Crystal record: ScTlGeF6 (P312)

This crystal was modelled from ScTlGeCl6 (P312) by replacing Cl by F.

How was it computed?
Our DFT code relaxed the cell in r2SCAN, with our DFT code's soft PAW datasets, plane waves to 500 eV, Gaussian smearing of 0.02 eV. That geometry also served for the hybrid HSE06 (VASP). A copy was also relaxed with the machine-learned potential PET-MAD-S 1.6.

Computing times, on virtual CPUs of a shared AMD EPYC server
Method | k-points | One run
r2SCAN (our DFT code) | 5×5×5 | 38 s on 1 CPU
GLLB-SC (GPAW) | 5×5×5 | not given
MGGAC (VASP) | 5×5×5 | not given
CAM-B3LYP (VASP) | 3×3×3 | not given
HSE06 (VASP) | 3×3×3 | not given
HSE06+BSE (VASP) | 5×5×5 | not given
PET-MAD-S 1.6 | n/a | under 1 s on 1 CPU
One run is the wall time to compute the 9-atom cell from scratch, at fixed geometry with those k-points, plus any analysis of its bands, orbitals and charges, which differs between methods. The time of a method with +BSE in its name includes its semilocal bands and screening, but not the run whose gap it borrows.

A machine-learned potential finds that this structure, once disturbed, distorts and gains at least 14 meV per atom. Spin-orbit coupling is left out of the properties listed below, though the crystal holds Tl.

What does the calculation predict?
Property | Method and value
Band gap (eV) | r2SCAN gives 4.63, HSE06 gives 5.52
Formation energy (eV/atom) | r2SCAN gives −2.948, PET-MAD-S 1.6 gives −2.977
Volume per atom (Å³) | r2SCAN gives 18.57, PET-MAD-S 1.6 gives 18.89
Harmonic-mean hole mass (m_e) | r2SCAN gives 2.64

In r2SCAN the gap is indirect; the valence edge is mainly F p and Ge s; the conduction edge is mainly Ge p and Tl p. CAM-B3LYP typically makes a semiconductor's gap 2.5 eV too wide. The hybrid CAM-B3LYP in the program VASP disagrees on the band gap, giving 8.49 eV. LDA in the program GPAW disagrees on the volume per atom, giving 16.92 Å³. Excitons were added by the Bethe-Salpeter equation (HSE06+BSE, in VASP), on r2SCAN bands moved rigidly to the gap of HSE06. In tests, such excitons' binding energies lay 10 to 90% above those of published calculations. The ions are held still. In a polar crystal their screening weakens the real binding, at times severalfold if it is well under 1 eV. The equation's k-mesh and limited bands can put its refractive index 5% off, or 10% near the absorption edge. HSE06's gap is often 1 to 3 eV too narrow in a wide-gap crystal, and about 1 eV in a thin film, which puts the excitons too low by as much, and an index up to 15% too high. In HSE06+BSE, the lowest direct exciton's binding energy is 1.47 eV, the lowest bright exciton's energy is 4.19 eV and the mean refractive index at 589 nm is 1.82. The binding energy counts from the smallest direct gap, and that exciton is bright.

What is known of its stability?
At 0 K, r2SCAN finds it unstable, with imaginary vibration at the zone centre (down to 126i cm⁻¹).

Where are the atoms?
The crystal is trigonal (P312). Its primitive cell in extended XYZ format, in Å:
9
Lattice="5.8109 0 0 -2.9054 5.0324 0 0 0 5.7168" pbc="T T T"
F -0.981 1.977 1.742
F 1.684 3.194 1.742
F -0.703 4.894 1.742
F 0.703 4.894 3.975
F 0.981 1.977 3.975
F -1.684 3.194 3.975
Sc 0 3.355 2.858
Ge 2.905 1.677 2.858
Tl 0 0 0